Relaxed structures: Sb6SeS5

Hydrostatic pressure was applied to Sb6SeS5. The atoms and the lattice relaxed at each pressure.

Sb6SeS5 (P1), relaxed in r2SCAN+D3(BJ) (VASP):
12
Lattice="4.0996 3.7995 0.0174 2.0327 1.8864 -6.9926 -4.0877 7.5867 0.0047" pbc="T T T"
Sb 2.052 5.634 -5.506
Sb -1.989 9.458 -5.521
Sb 2.091 9.539 -5.496
S 3.691 3.76 -5.115
S -0.343 7.579 -5.131
Se 3.821 7.596 -5.01
S 1.661 1.901 -1.87
S 1.661 5.691 -1.856
S 1.669 9.492 -1.869
Sb 0.03 3.792 -1.478
Sb 0.048 7.599 -1.475
Sb 0.05 11.392 -1.482

Sb6SeS5 (P1), at 0.5 GPa, relaxed in r2SCAN+D3(BJ) (VASP):
12
Lattice="4.062 3.799 0.0041 2.0257 1.8982 -6.924 -4.0483 7.5837 -0.0019" pbc="T T T"
Sb -1.96 9.47 -5.459
Sb 2.04 5.648 -5.448
Sb 2.071 9.551 -5.446
S 3.69 3.776 -5.06
S -0.312 7.587 -5.075
Se 3.807 7.609 -4.966
S 1.652 1.897 -1.868
S 1.654 5.687 -1.859
S 1.661 9.486 -1.879
Sb 0.016 3.79 -1.483
Sb 0.034 7.596 -1.488
Sb 0.037 11.387 -1.497

Sb6SeS5 (P1), at 0.5 GPa, relaxed in rev-vdW-DF2 (VASP):
12
Lattice="4.0209 3.8417 0.0043 1.9968 1.9279 -6.845 -4.0019 7.6629 -0.016" pbc="T T T"
Sb 1.973 5.723 -5.366
Sb -1.971 9.581 -5.371
Sb 1.987 9.669 -5.369
S 3.688 3.829 -4.96
S -0.283 7.658 -4.983
Se 3.771 7.693 -4.874
S 1.677 1.91 -1.883
S 1.686 5.749 -1.88
S 1.688 9.586 -1.902
Sb -0.007 3.837 -1.509
Sb 4.014 3.851 -1.505
Sb 0.007 7.682 -1.521

Sb6SeS5 (P1), at 1 GPa, relaxed in r2SCAN+D3(BJ) (VASP):
12
Lattice="4.0319 3.7958 0.0028 2.0105 1.899 -6.8596 -4.0171 7.5761 -0.0046" pbc="T T T"
Sb 2.016 5.647 -5.388
Sb -1.95 9.463 -5.398
Sb 2.041 9.546 -5.39
S 3.676 3.776 -5.004
S -0.298 7.578 -5.021
Se 3.785 7.604 -4.915
S 1.648 1.894 -1.858
S 1.652 5.682 -1.851
S 1.659 9.477 -1.873
Sb 0.008 3.787 -1.482
Sb 0.024 7.589 -1.491
Sb 0.029 11.376 -1.497

Sb6SeS5 (P1), at 1 GPa, relaxed in rev-vdW-DF2 (VASP):
12
Lattice="4 3.8357 0.0019 1.9879 1.9276 -6.793 -3.9801 7.6501 -0.018" pbc="T T T"
Sb 1.957 5.72 -5.32
Sb -1.964 9.568 -5.324
Sb 1.967 9.657 -5.324
S 3.681 3.826 -4.916
S -0.27 7.644 -4.939
Se 3.759 7.681 -4.837
S 1.677 1.907 -1.874
S 1.687 5.74 -1.873
S 1.689 9.57 -1.896
Sb -0.016 3.833 -1.508
Sb 3.984 3.846 -1.505
Sb -0.002 7.671 -1.523

Sb6SeS5 (P1), at 2 GPa, relaxed in r2SCAN+D3(BJ) (VASP):
12
Lattice="3.9856 3.7864 -0.0026 1.9906 1.9005 -6.756 -3.9687 7.5549 -0.0097" pbc="T T T"
Sb 1.982 5.643 -5.296
Sb -1.933 9.443 -5.301
Sb 1.998 9.529 -5.301
S 3.66 3.775 -4.918
S -0.271 7.556 -4.936
Se 3.756 7.588 -4.84
S 1.657 9.45 -1.862
S 1.646 1.887 -1.841
S 1.652 5.668 -1.839
Sb -0.009 3.779 -1.483
Sb 3.981 3.792 -1.491
Sb 0.007 7.57 -1.496

Sb6SeS5 (P1), at 2 GPa, relaxed in rev-vdW-DF2 (VASP):
12
Lattice="3.9614 3.826 0.0008 1.9663 1.9271 -6.7025 -3.9401 7.6292 -0.0243" pbc="T T T"
Sb 1.923 5.715 -5.238
Sb -1.956 9.543 -5.244
Sb 1.927 9.635 -5.246
S -0.246 7.615 -4.868
S 3.665 3.815 -4.84
Se 3.736 7.657 -4.773
S 1.674 1.903 -1.855
S 1.685 5.729 -1.858
S 1.686 9.547 -1.884
Sb -0.034 3.83 -1.505
Sb 3.927 3.842 -1.499
Sb -0.021 7.656 -1.525
